Relaxed structures from a DFT study of Ti on Sn's site in SnO2 (P42/mnm)

They can include metastable forms and reference structures, such as a clean host or a free molecule. Learned potentials proposed many of the starting structures, and made any amorphous part.

A periodic cell (O48Sn23Ti, charge +1, net moment 1 μB), relaxed in HSE06:
72
Lattice="9.5187 0 0 0 9.5187 0 0 0 9.6027" pbc="T T T"
Sn 4.76 0.002 0.002
O 1.395 1.385 0.016
Sn 9.516 4.758 0.002
O 1.46 6.219 0.021
O 3.299 8.057 0.02
O 8.133 8.123 0.016
O 8.633 0.884 1.517
O 0.928 8.59 1.536
O 3.826 0.913 1.599
Sn 2.368 2.369 1.591
Sn 7.147 2.37 1.591
O 0.917 3.828 1.598
O 5.694 3.825 1.596
O 3.883 5.635 1.601
O 8.605 5.691 1.599
Sn 2.47 7.048 1.598
Sn 7.149 7.149 1.591
O 5.69 8.601 1.598
Sn 4.761 0.003 3.199
Sn 9.448 0.069 3.228
O 1.447 1.428 3.184
O 6.243 1.443 3.197
O 3.298 3.287 3.195
O 8.075 3.274 3.198
Sn 4.787 4.731 3.211
Sn 9.515 4.757 3.199
O 1.45 6.232 3.178
O 6.231 6.22 3.195
O 3.286 8.067 3.178
O 8.09 8.07 3.184
O 3.838 0.918 4.8
O 8.582 0.935 4.84
Sn 2.385 2.378 4.802
Sn 7.126 2.391 4.813
O 0.924 3.835 4.798
O 5.677 3.841 4.819
O 3.83 5.687 4.785
O 8.6 5.68 4.8
Sn 2.369 7.148 4.794
Sn 7.139 7.133 4.802
O 0.908 8.61 4.772
O 5.683 8.594 4.798
O 1.445 1.446 6.404
O 6.217 1.456 6.413
O 3.289 3.298 6.41
O 8.062 3.3 6.413
Sn 0.005 4.758 6.404
Sn 4.73 4.787 6.404
O 1.443 6.243 6.407
O 6.219 6.229 6.41
O 3.275 8.075 6.407
O 8.072 8.072 6.405
Sn 0.026 9.492 6.403
Sn 4.76 9.512 6.404
O 3.823 0.905 8.007
O 8.596 0.921 8.048
Sn 2.366 2.358 8.011
Sn 7.109 2.409 8.001
O 0.915 3.823 8.01
O 5.666 3.852 7.99
O 3.823 5.694 8.02
O 8.612 5.694 8.007
Sn 2.353 7.164 8.017
Sn 7.159 7.151 8.011
O 5.695 8.603 8.01
O 0.879 8.639 8.079
Ti 9.408 0.107 9.479
O 6.213 1.464 9.596
O 3.29 3.28 9.6
O 8.054 3.304 9.596
Sn 4.775 4.742 9.592
O 6.237 6.228 9.6
